Computed properties of Pd10Pb2BiSb (I4/mmm)

Pd10Pb2BiSb was derived from Pd5InSb (P4/mmm) by replacing In by Pb, then replacing 50% of the Sb by Bi in an ordered pattern.

Method
We optimised the atoms and lattice with plane-wave r2SCAN in VASP, keeping the symmetry. For comparison we relaxed it with PBEsol (VASP) and the machine-learned potential MACE-MPA-0.

Computing times, on virtual CPUs of a shared Intel Xeon server
Method | k-points | One run
r2SCAN (VASP) | 6×6×6 | not given
r2SCAN (GPAW) | 6×6×6 | 17 min on 8 CPUs
PBEsol (VASP) | 6×6×6 | not given
OFR2 (VASP) | 6×6×6 | not given
MACE-MPA-0 | n/a | under 1 s on 1 CPU
One run is the wall time to compute the 14-atom cell from scratch, at fixed geometry with those k-points, plus any analysis of its bands, orbitals and charges, which differs between methods.

The density of states is a broadened average over interpolated bands, and can be 20% or more from the value at the Fermi level itself.

Structure
The crystal is tetragonal, I4/mmm (No. 139), with a = 5.758 Å, c = 15.405 Å. Its sites are Pd 4e (0, 0, 0.2478), 16m (0.254, 0.254, 0.1162); Pb 4d (0, 1/2, 1/4); Bi 2a (0, 0, 0); Sb 2b (0, 0, 1/2).

Properties
Method | Formation energy (eV/atom) | Volume per atom (Å³) | Bulk modulus (GPa) | Density of states within 0.4 eV of E_F (states/eV per atom)
r2SCAN | −0.300 | 18.24 | n/a | 0.38
PBEsol | −0.279 | 17.75 | n/a | 0.38
MACE-MPA-0 | −0.288 | 18.75 | 111 | n/a

It has no band gap in r2SCAN, and the states at the Fermi level are mainly Pd d.

Stability
At 0 K, MACE-MPA-0 finds no imaginary vibration in a supercell of 56 atoms. Its r2SCAN energy of mixing from Pd5PbSb and Pd5PbBi in the P4/mmm structure is +6 meV/atom.